Relaxed structures: Ca2Pt3Sn

In Ca2Pt3Sn, one Pt atom in 12 was replaced by Fe or Pd. All runs used one cell of 24 atoms, in which the atoms and the lattice relaxed.

Ca2Pt3Sn (R-3m), relaxed in PBEsol:
{"group": "R-3m", "cell": {"a": 5.609, "c": 12.902}, "sites": [["Ca", "6c", 0, 0, 0.3767], ["Pt", "9d", 0, 0.5, 0.5], ["Sn", "3a", 0, 0, 0]]}

Fe substituting for Pt in Ca2Pt3Sn (R-3m), 1 in 12, spin-polarized, relaxed in PBEsol:
{"group": "C2/m", "cell": {"a": 10.687, "b": 11.219, "c": 7.778, "beta": 92.21}, "sites": [["Ca", "4i", 0.1267, 0.5, 0.3743], ["Ca", "4i", 0.1317, 0, 0.3827], ["Ca", "8j", 0.1249, 0.2542, 0.1246], ["Fe", "2a", 0, 0, 0], ["Pt", "2b", 0, 0.5, 0], ["Pt", "4f", 0.25, 0.25, 0.5], ["Pt", "8j", 0.1133, 0.1251, 0.763], ["Pt", "8j", 0.1229, 0.375, 0.748], ["Sn", "4h", 0, 0.2473, 0.5], ["Sn", "4i", 0.2471, 0, 0.0056]]}

Pd substituting for Pt in Ca2Pt3Sn (R-3m), 1 in 12, relaxed in PBEsol:
{"group": "C2/m", "cell": {"a": 10.755, "b": 11.231, "c": 7.78, "beta": 93.4}, "sites": [["Ca", "4i", 0.1261, 0.5, 0.3763], ["Ca", "4i", 0.1271, 0, 0.3782], ["Ca", "8j", 0.1237, 0.2514, 0.1238], ["Pd", "2a", 0, 0, 0], ["Pt", "2b", 0, 0.5, 0], ["Pt", "4f", 0.25, 0.25, 0.5], ["Pt", "8j", 0.1248, 0.3748, 0.7502], ["Pt", "8j", 0.1254, 0.1247, 0.7499], ["Sn", "4h", 0, 0.2499, 0.5], ["Sn", "4i", 0.2489, 0, 0.0006]]}
